Relaxed structures: AgCu2Sb

A uniaxial stress strained AgCu2Sb along [11-20]. Positive strain is tensile. Indices refer to the conventional cell of the ordered crystal (P3m1). The atoms and the rest of the lattice relaxed, so that the only stress is the imposed one.

AgCu2Sb (P3m1), -1.5% uniaxial strain along [11-20], relaxed in PBE (VASP):
{"group": "Cm", "cell": {"a": 7.601, "b": 4.284, "c": 13.016, "beta": 90.35}, "sites": [["Ag", "2a", 0.0051, 0, 0.2153], ["Ag", "2a", 0.3398, 0, 0.0899], ["Ag", "2a", 0.4987, 0.5, 0.7049], ["Cu", "2a", 0.1649, 0.5, 0.8011], ["Cu", "2a", 0.1704, 0.5, 0.9971], ["Cu", "2a", 0.1752, 0.5, 0.1892], ["Cu", "2a", 0.3332, 0, 0.8008], ["Cu", "2a", 0.3345, 0, 0.2979], ["Cu", "2a", 0.4922, 0.5, 0.4925], ["Sb", "2a", 0.162, 0.5, 0.3958], ["Sb", "2a", 0.3249, 0, 0.5899], ["Sb", "2a", 0.4991, 0.5, 0.9256]]}

AgCu2Sb (P3m1), -0.75% uniaxial strain along [11-20], relaxed in PBE (VASP):
{"group": "Cm", "cell": {"a": 7.571, "b": 4.316, "c": 12.969, "beta": 90.19}, "sites": [["Ag", "2a", 0.0029, 0, 0.2152], ["Ag", "2a", 0.3371, 0, 0.0894], ["Ag", "2a", 0.499, 0.5, 0.7053], ["Cu", "2a", 0.1657, 0.5, 0.7994], ["Cu", "2a", 0.1692, 0.5, 0.9963], ["Cu", "2a", 0.1715, 0.5, 0.1892], ["Cu", "2a", 0.3332, 0, 0.8022], ["Cu", "2a", 0.3341, 0, 0.2979], ["Cu", "2a", 0.4952, 0.5, 0.4923], ["Sb", "2a", 0.0001, 0, 0.9264], ["Sb", "2a", 0.1638, 0.5, 0.3962], ["Sb", "2a", 0.3284, 0, 0.5903]]}

AgCu2Sb (P3m1), +0.75% uniaxial strain along [11-20], relaxed in PBE (VASP):
{"group": "Cm", "cell": {"a": 7.504, "b": 4.382, "c": 12.894, "beta": 90.32}, "sites": [["Ag", "2a", 0.0031, 0, 0.2156], ["Ag", "2a", 0.1703, 0.5, 0.0888], ["Ag", "2a", 0.4989, 0.5, 0.7056], ["Cu", "2a", 0.167, 0.5, 0.804], ["Cu", "2a", 0.1678, 0.5, 0.2982], ["Cu", "2a", 0.3329, 0, 0.797], ["Cu", "2a", 0.3358, 0, 0.995], ["Cu", "2a", 0.3381, 0, 0.1889], ["Cu", "2a", 0.4946, 0.5, 0.4915], ["Sb", "2a", 0.0001, 0, 0.9279], ["Sb", "2a", 0.1614, 0.5, 0.591], ["Sb", "2a", 0.33, 0, 0.3964]]}

AgCu2Sb (P3m1), +1.5% uniaxial strain along [11-20], relaxed in PBE (VASP):
{"group": "Cm", "cell": {"a": 7.487, "b": 4.414, "c": 12.817, "beta": 90.65}, "sites": [["Ag", "2a", 0.0066, 0, 0.2168], ["Ag", "2a", 0.1744, 0.5, 0.0886], ["Ag", "2a", 0.4965, 0.5, 0.7056], ["Cu", "2a", 0.1663, 0.5, 0.8063], ["Cu", "2a", 0.1695, 0.5, 0.2992], ["Cu", "2a", 0.3316, 0, 0.7938], ["Cu", "2a", 0.3393, 0, 0.9933], ["Cu", "2a", 0.343, 0, 0.1881], ["Cu", "2a", 0.4891, 0.5, 0.4904], ["Sb", "2a", 0.0014, 0, 0.9295], ["Sb", "2a", 0.1557, 0.5, 0.5921], ["Sb", "2a", 0.3267, 0, 0.3963]]}

AgCu2Sb (P3m1), +1.5% uniaxial strain along [11-20], other dimensions held, relaxed in PBE (VASP):
{"group": "Cm", "cell": {"a": 7.533, "b": 4.414, "c": 12.942, "beta": 90.0}, "sites": [["Ag", "2a", 0.0043, 0, 0.7847], ["Ag", "2a", 0.1727, 0.5, 0.9108], ["Ag", "2a", 0.497, 0.5, 0.2939], ["Cu", "2a", 0.1647, 0.5, 0.1979], ["Cu", "2a", 0.1679, 0.5, 0.7022], ["Cu", "2a", 0.3304, 0, 0.202], ["Cu", "2a", 0.3386, 0, 0.0046], ["Cu", "2a", 0.3401, 0, 0.8109], ["Cu", "2a", 0.4931, 0.5, 0.5078], ["Sb", "2a", 0.0024, 0, 0.072], ["Sb", "2a", 0.1595, 0.5, 0.4094], ["Sb", "2a", 0.3293, 0, 0.6039]]}
